Relaxed structures: VNbO4

Films of VNbO4 with (100) faces were cut to different thicknesses. Each has the bulk's composition, and bare surfaces. The in-plane lattice was held at the bulk's, and all atoms relaxed.

The (100) surface of VNbO4 (I-4m2), 3.9 Å film, spin-polarized, relaxed in PBEsol (Quantum ESPRESSO):
12
Lattice="3.8597 0 0 0 9.6267 0 0 0 14.9282" pbc="T T F"
O 1.93 3.019 6.218
O 0 9.001 6.414
O 0 5.182 6.574
O 1.93 6.842 6.6
V 1.93 4.877 6.849
Nb 0 7.18 7.025
Nb 1.93 2.366 7.903
V 0 0.064 8.079
O 0 2.029 8.328
O 1.93 0.368 8.354
O 1.93 4.188 8.514
O 0 7.832 8.71

The (100) surface of VNbO4 (I-4m2), 5.8 Å film, spin-polarized, relaxed in PBEsol (Quantum ESPRESSO):
18
Lattice="3.8597 0 0 0 9.6267 0 0 0 16.8565" pbc="T T F"
O 1.93 6.899 5.972
O 0 5.133 6.216
Nb 0 7.144 6.525
O 0 9.011 6.59
V 1.93 5.01 6.706
O 1.93 3.138 6.888
O 1.93 0.148 8.428
O 0 1.712 8.428
Nb 1.93 2.15 8.428
O 1.93 5.306 8.428
O 0 7.242 8.428
V 0 9.445 8.428
O 1.93 3.138 9.969
V 1.93 5.01 10.151
Nb 0 7.144 10.331
O 0 9.011 10.266
O 0 5.133 10.641
O 1.93 6.899 10.884

The (100) surface of VNbO4 (I-4m2), 7.7 Å film, spin-polarized, relaxed in PBEsol (Quantum ESPRESSO):
24
Lattice="3.8597 0 0 0 9.6267 0 0 0 18.7847" pbc="T T F"
O 1.93 2.982 6.272
O 0 5.245 6.274
O 1.93 6.906 6.427
O 0 9.047 6.512
V 1.93 4.88 6.587
Nb 0 7.256 6.827
Nb 1.93 2.382 7.998
O 0 1.978 8.18
O 1.93 0.393 8.371
O 1.93 4.395 8.393
V 0 9.597 8.451
O 0 7.513 8.639
O 1.93 2.7 10.145
V 1.93 4.783 10.333
O 0 5.206 10.414
O 0 9.208 10.392
O 1.93 6.792 10.605
Nb 0 7.195 10.787
Nb 1.93 2.443 11.958
V 0 0.066 12.197
O 1.93 4.234 12.273
O 0 2.093 12.357
O 1.93 0.431 12.511
O 0 7.796 12.512
